Relaxed structures: MgHgS2

In MgHgS2, a fraction x of the Mg atoms was replaced by Cd. Every composition used one cell of 8 atoms with 2 of these sites, and the atoms and the lattice relaxed.

MgHgS2 (Pmc21), relaxed in SOGGA11 (VASP):
{"group": "Pmc2_1", "cell": {"a": 4.217, "b": 7.288, "c": 6.808}, "sites": [["Hg", "2b", 0.5, 0.3294, 0.5016], ["Mg", "2a", 0, 0.1663, 0.9994], ["S", "2a", 0, 0.1543, 0.3677], ["S", "2b", 0.5, 0.3242, 0.8899]]}

MgHgS2 (Pmc21), relaxed in r2SCAN+D3(BJ)-ATM (our DFT code):
{"group": "Pmc2_1", "cell": {"a": 4.1, "b": 7.021, "c": 6.663}, "sites": [["Hg", "2b", 0.5, 0.327, 0.5046], ["Mg", "2a", 0, 0.1692, 0.9999], ["S", "2a", 0, 0.154, 0.3658], ["S", "2b", 0.5, 0.3256, 0.8883]]}

MgHgS2 (Pmc21), relaxed in HSEsol (VASP):
{"group": "Pmc2_1", "cell": {"a": 4.088, "b": 6.987, "c": 6.622}, "sites": [["Hg", "2b", 0.5, 0.3277, 0.5036], ["Mg", "2a", 0, 0.1692, 0.0001], ["S", "2a", 0, 0.1561, 0.368], ["S", "2b", 0.5, 0.3263, 0.8868]]}

MgCdHg2S4 (Pm), relaxed in PBEsol (our DFT code):
{"group": "Pm", "cell": {"a": 6.696, "b": 4.126, "c": 7.083, "beta": 90.05}, "sites": [["Cd", "1a", 0.9987, 0, 0.8337], ["Hg", "1b", 0.4993, 0.5, 0.6679], ["Hg", "1b", 0.9945, 0.5, 0.3279], ["Mg", "1a", 0.5003, 0, 0.1702], ["S", "1a", 0.1338, 0, 0.1653], ["S", "1a", 0.6221, 0, 0.8431], ["S", "1b", 0.119, 0.5, 0.6666], ["S", "1b", 0.6151, 0.5, 0.3251]]}

MgCdHg2S4 (Pm), relaxed in SOGGA11 (VASP):
{"group": "Pm", "cell": {"a": 6.952, "b": 4.265, "c": 7.374, "beta": 90.03}, "sites": [["Cd", "1a", 0.0026, 0, 0.8356], ["Hg", "1b", 0.0026, 0.5, 0.3295], ["Hg", "1b", 0.5016, 0.5, 0.6663], ["Mg", "1a", 0.5003, 0, 0.1687], ["S", "1a", 0.3801, 0, 0.8455], ["S", "1a", 0.8633, 0, 0.1653], ["S", "1b", 0.3852, 0.5, 0.3225], ["S", "1b", 0.8815, 0.5, 0.6667]]}

MgCdHg2S4 (Pm), relaxed in r2SCAN+D3(BJ)-ATM (our DFT code):
{"group": "Pm", "cell": {"a": 6.724, "b": 4.133, "c": 7.108, "beta": 90.1}, "sites": [["Cd", "1a", 0.9988, 0, 0.8345], ["Hg", "1b", 0.4997, 0.5, 0.6672], ["Hg", "1b", 0.9932, 0.5, 0.3274], ["Mg", "1a", 0.5002, 0, 0.1702], ["S", "1a", 0.1368, 0, 0.1657], ["S", "1a", 0.6219, 0, 0.8456], ["S", "1b", 0.1187, 0.5, 0.6664], ["S", "1b", 0.6136, 0.5, 0.323]]}

MgCdHg2S4 (Pm), relaxed in HSEsol (VASP):
{"group": "Pm", "cell": {"a": 6.679, "b": 4.115, "c": 7.07, "beta": 90.06}, "sites": [["Cd", "1a", 0.9985, 0, 0.8343], ["Hg", "1b", 0.4998, 0.5, 0.6669], ["Hg", "1b", 0.9947, 0.5, 0.3284], ["Mg", "1a", 0.5001, 0, 0.1699], ["S", "1a", 0.1344, 0, 0.1663], ["S", "1a", 0.6209, 0, 0.8434], ["S", "1b", 0.1193, 0.5, 0.6665], ["S", "1b", 0.6151, 0.5, 0.3243]]}

MgCdHg2S4 (Pm), relaxed in optB88-vdW (CP2K):
{"group": "Pm", "cell": {"a": 6.821, "b": 4.188, "c": 7.206, "beta": 90.14}, "sites": [["Cd", "1a", 0.9979, 0, 0.8335], ["Hg", "1b", 0.4975, 0.5, 0.6698], ["Hg", "1b", 0.9929, 0.5, 0.3228], ["Mg", "1a", 0.5031, 0, 0.1732], ["S", "1a", 0.1418, 0, 0.1627], ["S", "1a", 0.622, 0, 0.8506], ["S", "1b", 0.116, 0.5, 0.6649], ["S", "1b", 0.6116, 0.5, 0.3224]]}

CdHgS2 (Pmc21), relaxed in SOGGA11 (VASP):
{"group": "Pmc2_1", "cell": {"a": 4.314, "b": 7.458, "c": 7.059}, "sites": [["Cd", "2a", 0, 0.1675, 0.0019], ["Hg", "2b", 0.5, 0.3329, 0.5023], ["S", "2a", 0, 0.1649, 0.376], ["S", "2b", 0.5, 0.3321, 0.8784]]}

CdHgS2 (Pmc21), relaxed in r2SCAN+D3(BJ)-ATM (our DFT code):
{"group": "Pmc2_1", "cell": {"a": 4.166, "b": 7.195, "c": 6.784}, "sites": [["Cd", "2a", 0, 0.1679, 0.0014], ["Hg", "2b", 0.5, 0.3324, 0.502], ["S", "2a", 0, 0.1642, 0.3756], ["S", "2b", 0.5, 0.3319, 0.8796]]}

CdHgS2 (Pmc21), relaxed in HSEsol (VASP):
{"group": "Pmc2_1", "cell": {"a": 4.14, "b": 7.151, "c": 6.738}, "sites": [["Cd", "2a", 0, 0.1678, 0.0014], ["Hg", "2b", 0.5, 0.3325, 0.5017], ["S", "2a", 0, 0.1649, 0.3765], ["S", "2b", 0.5, 0.3324, 0.879]]}

CdHgS2 (Pmc21), relaxed in optB88-vdW (CP2K):
{"group": "Pmc2_1", "cell": {"a": 4.228, "b": 7.306, "c": 6.903}, "sites": [["Cd", "2a", 0, 0.168, 0.0019], ["Hg", "2b", 0.5, 0.3322, 0.5021], ["S", "2a", 0, 0.1628, 0.3745], ["S", "2b", 0.5, 0.331, 0.8801]]}
